Relaxed structures: Cu3AsS2Se2

Biaxial strain was applied to Cu3AsS2Se2 in the (100) plane. Positive strain is tensile. Indices refer to the conventional cell of the ordered crystal (Fmm2). On the tetragonal axes of the simpler crystal in which S and Se aren't told apart, (100) is of the type {110}. The atoms and the rest of the lattice relaxed, so that the only stress is the imposed one.

Cu3AsS2Se2 (Fmm2), relaxed in r2SCAN (VASP):
{"group": "Fmm2", "cell": {"a": 7.584, "b": 7.702, "c": 10.791}, "sites": [["As", "4a", 0, 0, 0.508], ["Cu", "4a", 0, 0, 0.9978], ["Cu", "8b", 0.25, 0.25, 0.2736], ["S", "8d", 0.2461, 0, 0.3827], ["Se", "8c", 0, 0.2456, 0.1374]]}

Cu3AsS2Se2 (Fmm2), relaxed in PBEsol (VASP):
{"group": "Fmm2", "cell": {"a": 7.548, "b": 7.662, "c": 10.726}, "sites": [["As", "4a", 0, 0, 0.4918], ["Cu", "4a", 0, 0, 0.0025], ["Cu", "8b", 0.25, 0.25, 0.2265], ["S", "8d", 0.2494, 0, 0.1189], ["Se", "8c", 0, 0.2411, 0.8609]]}

Cu3AsS2Se2 (Fmm2), +0.8% biaxial strain in the (100) plane, relaxed in r2SCAN (VASP):
{"group": "Fmm2", "cell": {"a": 7.533, "b": 7.764, "c": 10.881}, "sites": [["As", "4a", 0, 0, 0.4916], ["Cu", "4a", 0, 0, 0.0016], ["Cu", "8b", 0.25, 0.25, 0.2257], ["S", "8d", 0.246, 0, 0.6178], ["Se", "8c", 0, 0.2458, 0.8634]]}

Cu3AsS2Se2 (Fmm2), +0.8% biaxial strain in the (100) plane, relaxed in PBEsol (VASP):
{"group": "Fmm2", "cell": {"a": 7.489, "b": 7.723, "c": 10.812}, "sites": [["As", "4a", 0, 0, 0.4913], ["Cu", "4a", 0, 0, 0.0019], ["Cu", "8b", 0.25, 0.25, 0.2256], ["S", "8d", 0.2496, 0, 0.1195], ["Se", "8c", 0, 0.2408, 0.8617]]}

Cu3AsS2Se2 (Fmm2), +1.6% biaxial strain in the (100) plane, relaxed in r2SCAN (VASP):
{"group": "Fmm2", "cell": {"a": 7.486, "b": 7.826, "c": 10.967}, "sites": [["As", "4a", 0, 0, 0.4912], ["Cu", "4a", 0, 0, 0.0011], ["Cu", "8b", 0.25, 0.25, 0.225], ["S", "8d", 0.2459, 0, 0.6182], ["Se", "8c", 0, 0.2457, 0.8641]]}

Cu3AsS2Se2 (Fmm2), +1.6% biaxial strain in the (100) plane, relaxed in PBEsol (VASP):
{"group": "Fmm2", "cell": {"a": 7.432, "b": 7.785, "c": 10.898}, "sites": [["As", "4a", 0, 0, 0.509], ["Cu", "4a", 0, 0, 0.9988], ["Cu", "8b", 0.25, 0.25, 0.2752], ["S", "8d", 0.2497, 0, 0.8799], ["Se", "8c", 0, 0.2405, 0.1375]]}

Cu3AsS2Se2 (Fmm2), +2.4% biaxial strain in the (100) plane, relaxed in r2SCAN (VASP):
{"group": "Fmm2", "cell": {"a": 7.443, "b": 7.887, "c": 11.054}, "sites": [["As", "4a", 0, 0, 0.491], ["Cu", "4a", 0, 0, 0.0007], ["Cu", "8b", 0.25, 0.25, 0.2244], ["S", "8d", 0.246, 0, 0.6185], ["Se", "8c", 0, 0.2456, 0.8647]]}

Cu3AsS2Se2 (Fmm2), +2.4% biaxial strain in the (100) plane, relaxed in PBEsol (VASP):
{"group": "Fmm2", "cell": {"a": 7.375, "b": 7.846, "c": 10.984}, "sites": [["As", "4a", 0, 0, 0.5093], ["Cu", "4a", 0, 0, 0.9995], ["Cu", "8b", 0.25, 0.25, 0.2758], ["S", "8d", 0.2497, 0, 0.8795], ["Se", "8c", 0, 0.2398, 0.1369]]}

Cu3AsS2Se2 (Fmm2), +2.4% biaxial strain in the (100) plane, other dimensions held, relaxed in r2SCAN (VASP):
{"group": "Fmm2", "cell": {"a": 7.581, "b": 7.887, "c": 11.054}, "sites": [["As", "4a", 0, 0, 0.4917], ["Cu", "4a", 0, 0, 0.0011], ["Cu", "8b", 0.25, 0.25, 0.2255], ["S", "8d", 0.2462, 0, 0.6178], ["Se", "8c", 0, 0.2462, 0.8638]]}

Cu3AsS2Se2 (Fmm2), +2.4% biaxial strain in the (100) plane, other dimensions held, relaxed in PBEsol (VASP):
{"group": "Fmm2", "cell": {"a": 7.548, "b": 7.846, "c": 10.984}, "sites": [["As", "4a", 0, 0, 0.5084], ["Cu", "4a", 0, 0, 0.9988], ["Cu", "8b", 0.25, 0.25, 0.2745], ["S", "8d", 0.2491, 0, 0.8804], ["Se", "8c", 0, 0.241, 0.138]]}
